Crystal record: CoAuCu2Sn4 (P2/m)

The starting structure is that of SnCu (P6_3/mmc), with 1/4 of the Cu replaced by Au and 1/4 of the Cu replaced by Co in one ordered arrangement.

Method
Structure relaxed by PBEsol in the program VASP. Relaxed separately: the machine-learned potential MACE-MPA-0.

Computing times, on virtual CPUs of a shared server
Method | k-points | One run
PBEsol (VASP) | 8×10×6 | 2.3 min on 6 CPUs
SCAN (VASP) | 8×10×6 | 10 min on 8 CPUs
MACE-MPA-0 | n/a | under 1 s on 1 CPU
One run is the wall time to compute the 8-atom cell from scratch, at fixed geometry with those k-points, plus any analysis of its bands, orbitals and charges, which differs between methods.

The density of states is a broadened average over interpolated bands, and can be 20% or more from the value at the Fermi level itself. The properties listed below are for a state with no moment on Co.

Structure
The crystal is monoclinic (P2/m). Its primitive cell in JSON:
{"lattice_angstrom": [[5.1761, 0.0, -0.0024], [0.0, 4.0886, 0.0], [-0.0546, 0.0, 7.0929]], "species": ["Co", "Cu", "Cu", "Sn", "Sn", "Sn", "Sn", "Au"], "fractional": [[0.5, 0.5, 0.5], [0.0, 0.0, 0.0], [0.5, 0.0, 0.0], [0.2641, 0.5, 0.1651], [0.7123, 0.0, 0.3356], [0.2877, 0.0, 0.6644], [0.7359, 0.5, 0.8349], [0.0, 0.5, 0.5]]}

Stability
At 0 K, MACE-MPA-0 finds no imaginary vibration in a supercell of 32 atoms.

Properties
Method | Formation energy (eV/atom) | Volume per atom (Å³) | Bulk modulus (GPa) | Density of states at E_F (states/eV per atom)
PBEsol | −0.097 | 18.76 | n/a | 0.49
MACE-MPA-0 | −0.052 | 19.85 | 78 | n/a

It has no band gap in PBEsol.